Relaxed structures: SiGe5N8

One point defect at a time was put into SiGe5N8: Ge vacancy (site 1 of 2); Si-on-Ge antisite (site 1 of 2); Si-on-Ge antisite (site 2 of 2). The perfect cell has 28 atoms. Its lattice was held, and the atoms relaxed.

SiGe5N8 (I-4), relaxed in PBEsol (GPAW):
{"group": "I-4", "cell": {"a": 6.799, "c": 6.741}, "sites": [["Ge", "2b", 0, 0, 0.5], ["Ge", "8g", 0.1298, 0.2503, 0.8778], ["N", "8g", 0.0236, 0.7769, 0.6534], ["N", "8g", 0.0242, 0.714, 0.1048], ["Si", "2c", 0, 0.5, 0.25]]}

A neutral Ge vacancy (site 1 of 2) in SiGe5N8 (I-4), 28-atom cell, spin-polarized, relaxed in PBEsol (GPAW):
27
Lattice="0 0 -6.7413 0 6.7987 0 6.7987 0 0" pbc="T T T"
N 4.821 0.159 -6.084
N 1.892 6.662 -6.006
Ge 5.908 1.676 -5.865
Ge 0.894 5.062 -5.903
N 1.804 3.476 -5.751
N 4.847 3.187 -5.668
Si 3.399 0.007 -5.061
N 0.135 1.624 -4.347
N 6.687 5.25 -4.336
N 3.344 1.477 -4.155
Ge 5.107 4.273 -4.187
N 3.525 5.291 -4.134
Ge 0.032 0.062 -3.394
N 5.391 3.195 -2.688
Ge 4.274 1.685 -2.601
N 1.475 3.543 -2.583
Ge 2.492 5.06 -2.569
N 1.587 6.684 -2.388
N 5.346 0.195 -2.299
Si 0.024 3.417 -1.657
N 3.204 1.931 -1.094
N 3.598 4.9 -1.091
Ge 1.702 0.892 -0.828
Ge 5.094 5.921 -0.842
N 0.192 1.978 -0.638
N 6.57 4.836 -0.641
Ge 3.343 3.422 -0.002

A neutral Si-on-Ge antisite (site 1 of 2) in SiGe5N8 (I-4), 28-atom cell, relaxed in PBEsol (GPAW):
28
Lattice="0 0 -6.7413 0 6.7987 0 6.7987 0 0" pbc="T T T"
Ge 3.392 3.386 -6.708
N 4.852 0.191 -6.032
N 1.951 6.603 -6.045
Ge 5.949 1.716 -5.906
Ge 0.886 5.068 -5.908
N 4.919 3.234 -5.687
N 1.895 3.53 -5.616
Si 3.386 0.027 -5.049
N 0.254 1.552 -4.416
N 6.628 5.317 -4.414
Si 1.696 2.52 -4.202
Ge 5.101 4.304 -4.192
N 3.142 1.493 -4.072
N 3.572 5.374 -4.066
Ge 0.012 0.033 -3.376
N 1.449 3.516 -2.754
N 5.343 3.226 -2.683
Ge 4.246 1.712 -2.556
Ge 2.51 5.067 -2.556
N 5.282 0.186 -2.339
N 1.508 6.603 -2.325
Si 0.009 3.383 -1.717
N 3.22 1.89 -1.03
N 3.559 4.892 -1.033
Ge 1.702 0.859 -0.824
Ge 5.097 5.919 -0.825
N 0.186 1.952 -0.705
N 6.638 4.831 -0.711

A neutral Si-on-Ge antisite (site 2 of 2) in SiGe5N8 (I-4), 28-atom cell, relaxed in PBEsol (GPAW):
{"group": "P-4", "cell": {"a": 6.799, "c": 6.741}, "sites": [["Ge", "1c", 0.5, 0.5, 0], ["Ge", "4h", 0.1287, 0.2488, 0.8731], ["Ge", "4h", 0.2485, 0.6343, 0.6202], ["N", "4h", 0.025, 0.7901, 0.6478], ["N", "4h", 0.0252, 0.7127, 0.1001], ["N", "4h", 0.2115, 0.4759, 0.3962], ["N", "4h", 0.2767, 0.4763, 0.843], ["Si", "1b", 0, 0, 0.5], ["Si", "2g", 0, 0.5, 0.247]]}
